Magnetic moments of Sr3B2Mn3O12 (P-62m)

The starting structure is that of Ba3B2Ti3O12 (P-62m), with Ti replaced by Mn, and Ba replaced by Sr.

VASP relaxed the atoms and the lattice in PBE+U, with PBE PAW potentials (B, O, Mn_pv, Sr_sv), a 520 eV cutoff, Gaussian smearing of 0.05 eV, U = 3.9 eV on Mn d and 3×3×6 k-points along the computed cell's own vectors. r2SCAN was run once at that geometry, with no U, from the same starting spins. The spins are collinear and spin–orbit coupling is left out, so no moment has an orbital part. An atom's moment is the part within a sphere round it, so the atoms' moments needn't add up to the cell's. In a test, such moments on V to Ni lay typically 0.2 to 0.4 μB from measured ordered moments. In a test, a search of spin orders like the one below ended with antiparallel spins for three in four known antiferromagnets, and with parallel ones for seven in eight ferromagnets.

Computing times, on virtual CPUs of a shared server
Method | k-points | Work | Runs | Total CPU time
PBE+U (VASP) | 3×3×6 | 1 cell of 20 atoms, relaxed | 3 | 33 min
r2SCAN (VASP) | 3×3×6 | 1 cell of 20 atoms, fixed geometry | 1 | 27 min
A total includes any relaxation, mostly from another method's geometry, and further runs for band edges, spin states, other properties or references, whose cells and meshes can differ.

A machine-learned potential finds that the relaxed structure, once disturbed, distorts and gains about 19 meV per atom or more. The PBE+U formation energy is against the pure elements, each relaxed by the same method but with no U on Mn. It includes the fitted corrections of Wang et al. (2021) that the Materials Project uses: −0.687 eV for each O and −1.668 eV for each Mn. In a test on known compounds, such values lay typically 0.05 eV per atom from measured enthalpies, and over 0.18 in one case of ten. It doesn't show whether the crystal is stable against other compounds.

The crystal is hexagonal (P-62m). Its 20-atom cell in extended XYZ format, in Å:
20
Lattice="8.5532 0 0 -4.2766 7.4073 0 0 0 3.7716" pbc="T T T"
B 4.277 2.469 0
B 0 4.938 0
O -0.768 3.808 0
O 3.682 1.238 0
O 5.64 2.569 0
O 3.508 3.6 0
O 1.363 4.838 0
O -0.595 6.169 0
O -1.148 1.989 1.886
O 2.297 0 1.886
O 3.128 5.418 1.886
O -3.422 5.927 0
O 6.844 0 0
O 0.854 1.48 0
Mn 3.265 5.655 0
Mn 2.023 0 0
Mn -1.011 1.752 0
Sr 1.734 3.003 1.886
Sr 5.086 0 1.886
Sr -2.543 4.405 1.886

Spin moments in μB, in the same order of atoms:
PBE+U: 0.00 0.00 −0.04 −0.04 −0.04 −0.04 −0.04 −0.04 −0.05 −0.05 −0.05 −0.12 −0.12 −0.12 3.19 3.19 3.19 0.00 0.00 0.00
r2SCAN: 0.00 0.00 −0.02 −0.02 −0.02 −0.02 −0.02 −0.02 0.06 0.06 0.06 −0.04 −0.04 −0.04 2.92 2.92 2.92 0.00 0.00 0.00

Net spin moment of the 20-atom cell: PBE+U gives 9.00 μB, r2SCAN gives 9.00 μB
Formation energy: PBE+U gives −2.524 eV/atom
Volume: PBE+U gives 11.95 Å³ per atom

In PBE+U the state given has parallel spins, and a gap at the computed k-points. Its spins started with sizes of 5 μB on Mn. The crystal was first relaxed from a start with parallel spins, and one other pattern of signs was then tried at that geometry. The first state is the one given. The other had antiparallel spins that don't cancel, with a net moment of 3.00 μB for this cell, and lay 41 meV per atom of Mn above it. An order that wasn't tried may lie lower. The relaxation kept the symmetry of the atoms and their starting spins. Any distortions of under 0.02 Å were then averaged out.